Relaxed structures: Li3Au

In Li3Au, every Au atom was replaced by Ag or Pb. Each began in the structure of Li3Au, and the atoms and the lattice relaxed within its symmetry.

Li3Au (Fm-3m), relaxed in revTPSS (VASP):
{"group": "Fm-3m", "cell": {"a": 6.254}, "sites": [["Au", "4a", 0, 0, 0], ["Li", "4b", 0, 0, 0.5], ["Li", "8c", 0.25, 0.25, 0.25]]}

Li3Au (Fm-3m), relaxed in WC (SIESTA):
{"group": "Fm-3m", "cell": {"a": 6.218}, "sites": [["Au", "4a", 0, 0, 0], ["Li", "4b", 0, 0, 0.5], ["Li", "8c", 0.25, 0.25, 0.25]]}

Li3Ag (Fm-3m), relaxed in revTPSS (VASP):
{"group": "Fm-3m", "cell": {"a": 6.418}, "sites": [["Ag", "4a", 0, 0, 0], ["Li", "4b", 0, 0, 0.5], ["Li", "8c", 0.25, 0.25, 0.25]]}

Li3Ag (Fm-3m), relaxed in WC (SIESTA):
{"group": "Fm-3m", "cell": {"a": 6.372}, "sites": [["Ag", "4a", 0, 0, 0], ["Li", "4b", 0, 0, 0.5], ["Li", "8c", 0.25, 0.25, 0.25]]}

Li3Pb (Fm-3m), relaxed in revTPSS (VASP):
{"group": "Fm-3m", "cell": {"a": 6.68}, "sites": [["Li", "4b", 0, 0, 0.5], ["Li", "8c", 0.25, 0.25, 0.25], ["Pb", "4a", 0, 0, 0]]}

Li3Pb (Fm-3m), relaxed in WC (SIESTA):
{"group": "Fm-3m", "cell": {"a": 6.677}, "sites": [["Li", "4b", 0, 0, 0.5], ["Li", "8c", 0.25, 0.25, 0.25], ["Pb", "4a", 0, 0, 0]]}

Li3Pb (Fm-3m), held on the lattice of Li3Au, relaxed in PBEsol (VASP) (doubtful):
{"group": "Fm-3m", "cell": {"a": 6.211}, "sites": [["Li", "4b", 0, 0, 0.5], ["Li", "8c", 0.25, 0.25, 0.25], ["Pb", "4a", 0, 0, 0]]}

Li3Pb (Fm-3m), held on the lattice of Li3Au, relaxed in PBE (GPAW):
{"group": "Fm-3m", "cell": {"a": 6.318}, "sites": [["Li", "4b", 0, 0, 0.5], ["Li", "8c", 0.25, 0.25, 0.25], ["Pb", "4a", 0, 0, 0]]}

Li3Pb (Fm-3m), held on the lattice of Li3Au, relaxed in revTPSS (VASP):
{"group": "Fm-3m", "cell": {"a": 6.254}, "sites": [["Li", "4b", 0, 0, 0.5], ["Li", "8c", 0.25, 0.25, 0.25], ["Pb", "4a", 0, 0, 0]]}

Li3Pb (Fm-3m), held on the lattice of Li3Au, relaxed in WC (SIESTA):
{"group": "Fm-3m", "cell": {"a": 6.218}, "sites": [["Li", "4b", 0, 0, 0.5], ["Li", "8c", 0.25, 0.25, 0.25], ["Pb", "4a", 0, 0, 0]]}
